Relaxed structures: HfPtSe4

In HfPtSe4, one Se atom in 16 (next to 3 Pt) was replaced by P or Br. All runs used one cell of 24 atoms, in which the atoms and the lattice relaxed.

P substituting for Se (next to 3 Pt) in HfPtSe4 (P-3m1), 1 in 16, relaxed in rev-vdW-DF2 (VASP):
{"group": "P3m1", "cell": {"a": 7.468, "c": 11.313}, "sites": [["Hf", "1b", "1/3", "2/3", 0.0037], ["Hf", "3d", 0.3331, 0.1666, 0.0024], ["P", "1a", 0, 0, 0.3995], ["Pt", "1b", "1/3", "2/3", 0.4949], ["Pt", "3d", 0.3298, 0.1649, 0.4933], ["Se", "1a", 0, 0, 0.8622], ["Se", "1c", "2/3", "1/3", 0.142], ["Se", "1c", "2/3", "1/3", 0.6181], ["Se", "3d", 0.0006, 0.5003, 0.8632], ["Se", "3d", 0.1656, 0.3313, 0.1442], ["Se", "3d", 0.1661, 0.3322, 0.6106], ["Se", "3d", 0.5002, 0.0004, 0.3795]]}

Br substituting for Se (next to 3 Pt) in HfPtSe4 (P-3m1), 1 in 16, relaxed in rev-vdW-DF2 (VASP):
{"group": "P3m1", "cell": {"a": 7.47, "c": 11.561}, "sites": [["Br", "1a", 0, 0, 0.3784], ["Hf", "1b", "1/3", "2/3", 0.9964], ["Hf", "3d", 0.3333, 0.1666, 0.9983], ["Pt", "1b", "1/3", "2/3", 0.5016], ["Pt", "3d", 0.3418, 0.1709, 0.505], ["Se", "1a", 0, 0, 0.8609], ["Se", "1c", "2/3", "1/3", 0.1358], ["Se", "1c", "2/3", "1/3", 0.6172], ["Se", "3d", 0.1676, 0.3353, 0.1347], ["Se", "3d", 0.1678, 0.3355, 0.6174], ["Se", "3d", 0.5004, 0.0009, 0.3878], ["Se", "3d", 0.5006, 0.0012, 0.8599]]}
